ZnSc2PbO6 (P-6m2)

ZnSc2PbO6 was built from ZnIn2SnO6 (P-6m2; itself made from ScGaO3 by substitution) by replacing Sn by Pb, then replacing In by Sc.

Method
Our DFT code relaxed the cell in PBE, with our DFT code's soft PAW datasets, plane waves to 420 eV, Gaussian smearing of 0.1 eV. That geometry also served for PBE+U (VASP; U = 5 eV on Zn d). A copy was also relaxed with the machine-learned potential SevenNet-l3i5.

Computing times, on virtual CPUs of a shared Intel Xeon (Granite Rapids) server
Method | k-points | One run
PBE (our DFT code) | 11×11×3 | 48 s on 1 CPU
PBE+U (VASP) | 11×11×3 | not given
r2SCAN (our DFT code) | 11×11×3 | 43 s on 1 CPU
SevenNet-l3i5 | n/a | under 1 s on 1 CPU
One run is the wall time to compute the 10-atom cell from scratch, at fixed geometry with those k-points, plus any analysis of its bands, orbitals and charges, which differs between methods.

A machine-learned potential finds that this structure, once disturbed, distorts and gains at least 35 meV per atom. The density of states is a broadened average over interpolated bands, and can be 20% or more from the value at the Fermi level itself. The orbitals' densities at the program's own Fermi level add up to more than the PBE density of states. Two such values in three are over 10% too low, and some by half. Spin-orbit coupling is left out of the properties listed below, though the crystal holds Pb.

Structure
The crystal is hexagonal (P-6m2). Its primitive cell in POSCAR format:
ZnSc2PbO6
1.0
3.6186 0 0
-1.8093 3.1338 0
0 0 11.4288
O Zn Sc Pb
6 1 2 1
Direct
0.6667 0.3333 0.3262
0 0 0.5
0.6667 0.3333 0.6738
0 0 0
0.3333 0.6667 0.8172
0.3333 0.6667 0.1828
0.6667 0.3333 0.5
0 0 0.2877
0 0 0.7123
0.3333 0.6667 0

Stability
At 0 K, SevenNet-l3i5 finds it unstable, with imaginary vibration at the zone centre (down to 91i cm⁻¹).

Properties
Property | Method and value
Band gap (eV) | PBE gives 0.00, PBE+U gives 0.14
Formation energy (eV/atom) | PBE gives −2.077, SevenNet-l3i5 gives −2.120
Volume per atom (Å³) | PBE gives 12.96, SevenNet-l3i5 gives 13.00
Bulk modulus (GPa) | SevenNet-l3i5 gives 144
Density of states at E_F (states/eV per atom) | PBE gives 0.11

It has no band gap in PBE, and the states at the Fermi level are mainly O p.